Crystal record: Ga5P3As2 (R3m)

The starting structure is that of GaP (F-43m), with 2/5 of the P replaced by As in one ordered arrangement.

Structure relaxed by PBE in a DFT program. Also run on that structure: the hybrid HSE03. Relaxed separately: the machine-learned potential PET-MAD-S 1.6.

Computing times, on virtual CPUs of a shared Intel Xeon (Granite Rapids) server
Method | k-points | One run
PBE | 8×8×8 | 2.7 min on 2 CPUs
r2SCAN+D4 | 8×8×8 | 3.5 min on 1 CPU
HSE03 | 4×4×4 | 4 min on 2 CPUs
PET-MAD-S 1.6 | n/a | under 1 s on 1 CPU
One run is the wall time to compute the 10-atom cell from scratch, at fixed geometry with those k-points, plus any analysis of its bands, orbitals and charges, which differs between methods.

The formation energy's elemental references include orthorhombic P.

The crystal is trigonal (R3m). Its primitive cell in POSCAR format:
Ga5P3As2
1.0
1.9799 3.4292 0
-1.9799 3.4292 0
0 -2.2861 16.1726
P Ga As
3 5 2
Direct
0.55 0.55 0.6499
0.7492 0.7492 0.2477
0.3507 0.3507 0.0522
0.0016 0.0016 0.0048
0.5991 0.5991 0.7974
0.2008 0.2008 0.6025
0.7984 0.7984 0.3951
0.4 0.4 0.2
0.9505 0.9505 0.8514
0.1497 0.1497 0.449

At 0 K, PBE finds no imaginary vibration at the zone centre.

Property | Method and value
Band gap (eV) | PBE gives 0.85, HSE03 gives 1.58
Formation energy (eV/atom) | PBE gives −0.391, PET-MAD-S 1.6 gives −0.481
Volume per atom (Å³) | PBE gives 21.96, PET-MAD-S 1.6 gives 21.23
Bulk modulus (GPa) | PET-MAD-S 1.6 gives 72
Harmonic-mean electron mass (m_e) | PBE gives 0.065
Harmonic-mean hole mass (m_e) | PBE gives 0.14

In PBE the gap is direct; the valence edge is mainly As p and P p; the conduction edge is mainly Ga s and P s.

The measured band gap is 2.1 eV at 300 K (quoted by Dudarev et al., 2023; on samples of about this composition whose sites are disordered), while HSE03 gives 1.58 eV. The measured highest zone-centre phonon is 369.5 cm⁻¹ (quoted by Elmahjoubi et al., 2024; on samples of about this composition whose sites are disordered), while PBE gives 362 cm⁻¹.